Crystal record: AgSO3F (C2/m)

The starting structure is that of LiSO3F (C2/m), with Li replaced by Ag.

Method
VASP relaxed the cell in PBE+D3(BJ), with PBE PAW potentials (O, F, S, Ag), a 520 eV cutoff, Gaussian smearing of 0.02 eV. That geometry also served for the hybrid HSE06@PBE (GPAW). A copy was also relaxed with the machine-learned potential SevenNet-l3i5+D3(BJ).

Computing times, on virtual CPUs of a shared server
Method | k-points | One run
PBE+D3(BJ) (VASP) | 4×4×5 | not given
HSE06@PBE (GPAW) | 2×2×3 | 58 s on 4 CPUs
SevenNet-l3i5+D3(BJ) | n/a | under 1 s on 1 CPU
One run is the wall time to compute the 12-atom cell from scratch, at fixed geometry with those k-points, plus any analysis of its bands, orbitals and charges, which differs between methods.

The formation energy's elemental references include the S8 molecule.

Properties
Band gap (eV): PBE+D3(BJ) gives 2.66, HSE06@PBE gives 4.62
Formation energy (eV/atom): PBE+D3(BJ) gives −1.194, SevenNet-l3i5+D3(BJ) gives −1.206
Volume per atom (Å³): PBE+D3(BJ) gives 14.68, SevenNet-l3i5+D3(BJ) gives 14.60
Harmonic-mean electron mass (m_e): PBE+D3(BJ) gives 0.563

In PBE+D3(BJ) the gap is nearly direct; the valence edge is mainly Ag d and O p.

Stability
At 0 K, SevenNet-l3i5+D3(BJ) finds almost no stiffness against one strain.

Structure
data_AgSO3F
_symmetry_space_group_name_H-M 'C2/m'
_symmetry_Int_Tables_number 12
_cell_length_a 9.367
_cell_length_b 8.006
_cell_length_c 4.748
_cell_angle_alpha 90
_cell_angle_beta 98.42
_cell_angle_gamma 90
loop_
_atom_site_label
_atom_site_fract_x
_atom_site_fract_y
_atom_site_fract_z
O1 0.3485 0.1546 0.304
O2 0.1201 0 0.2554
F1 0.2838 0 0.699
S1 0.2755 0 0.3548
Ag1 0 0.2455 0

Ag has 4 O at 2.31 to 2.49 Å; S has 1 F at 1.62 and 3 O at 1.45 to 1.46 Å.